Relaxed structures: NaCuSe

The amount of Sb in strained NaCuSe was varied, by putting it in place of one Se atom in cells of 24 and 12 atoms. In each cell the atoms and the lattice normal to the strained plane relaxed.

Sb substituting for Se in NaCuSe (Cmme), under +0.8% of biaxial strain in the (110) plane, 12.5% Sb, spin-polarized, relaxed in PBE (GPAW):
{"group": "Fmm2", "cell": {"a": 11.69, "b": 11.706, "c": 13.906}, "sites": [["Cu", "16e", 0.1223, 0.1222, 0.2518], ["Cu", "16e", 0.1274, 0.1276, 0.747], ["Na", "4a", 0, 0, 0.0846], ["Na", "4a", 0, 0, 0.5887], ["Na", "8b", 0.25, 0.25, 0.0796], ["Na", "8c", 0, 0.2421, 0.9195], ["Na", "8d", 0.2421, 0, 0.9195], ["Sb", "4a", 0, 0, 0.3701], ["Se", "4a", 0, 0, 0.8563], ["Se", "8b", 0.25, 0.25, 0.3564], ["Se", "8c", 0, 0.2495, 0.1388], ["Se", "8d", 0.2497, 0, 0.1388]]}

Sb substituting for Se in NaCuSe (Cmme), under +0.8% of biaxial strain in the (110) plane, 25% Sb, relaxed in PBE (GPAW):
12
Lattice="0 0 -5.9456 0 5.8531 0 6.9531 2.9265 2.9728" pbc="T T T"
Na 1.061 1.463 -4.459
Sb 1.828 4.39 -4.459
Cu 3.491 2.963 -3.05
Cu 3.491 5.817 -3.05
Se 2.118 1.463 -1.486
Na 1.121 4.39 -1.486
Se 5.005 4.39 -1.486
Na 5.684 7.316 -1.486
Cu 3.491 2.963 0.077
Cu 3.491 5.817 0.077
Na 5.885 4.39 1.486
Se 5.053 7.316 1.486
